MnFe2Co (P3m1)

The starting structure is that of MnFe3 (P-6m2), with 1/3 of the Fe replaced by Co in one ordered arrangement.

PBEsol: plane-wave DFT (VASP), gave the structure
PET-OMat-S: machine-learned potential, relaxed for itself

Computing times, on virtual CPUs of a shared server
Method | k-points | One run
PBEsol (VASP) | 17×17×5 | 80 s on 1 CPU
PET-OMat-S | n/a | under 1 s on 1 CPU
One run is the wall time to compute the 4-atom cell from scratch, at fixed geometry with those k-points, plus any analysis of its bands, orbitals and charges, which differs between methods.

The properties listed below are for a state with no moment on Co, Fe or Mn. The formation energy's elemental references include antiferromagnetic fcc Mn. The Fermi velocity is from interpolated bands, which at times puts it 10 to 20% too low. The density of states is a broadened average over interpolated bands, and can be 20% or more from the value at the Fermi level itself.

data_MnFe2Co
_symmetry_space_group_name_H-M 'P3m1'
_symmetry_Int_Tables_number 156
_cell_length_a 2.433
_cell_length_b 2.433
_cell_length_c 7.734
_cell_angle_alpha 90
_cell_angle_beta 90
_cell_angle_gamma 120
loop_
_atom_site_label
_atom_site_fract_x
_atom_site_fract_y
_atom_site_fract_z
Mn1 0.3333 0.6667 0.9979
Fe1 0.3333 0.6667 0.5027
Fe2 0 0 0.7499
Co1 0 0 0.2495

At 0 K, PBEsol finds no imaginary vibration at the zone centre.

Property | Method and value
Formation energy (eV/atom) | PBEsol gives −0.015, PET-OMat-S gives 0.045
Volume per atom (Å³) | PBEsol gives 9.91, PET-OMat-S gives 10.31
Bulk modulus (GPa) | PBEsol gives 314, PET-OMat-S gives 125
Density of states at E_F (states/eV per atom) | PBEsol gives 1.33
Shear modulus (GPa) | PBEsol gives 178, PET-OMat-S gives 129
Debye temperature from elasticity (K) | PBEsol gives 669, PET-OMat-S gives 565
Highest phonon at Γ (cm⁻¹) | PBEsol gives 331, PET-OMat-S gives 274
Mean Fermi velocity (10⁵ m/s) | PBEsol gives 2.8

It has no band gap in PBEsol, and the states at the Fermi level are mainly Fe d, Co d and Mn d. The force field MEAM disagrees on the volume per atom, giving 11.67 Å³.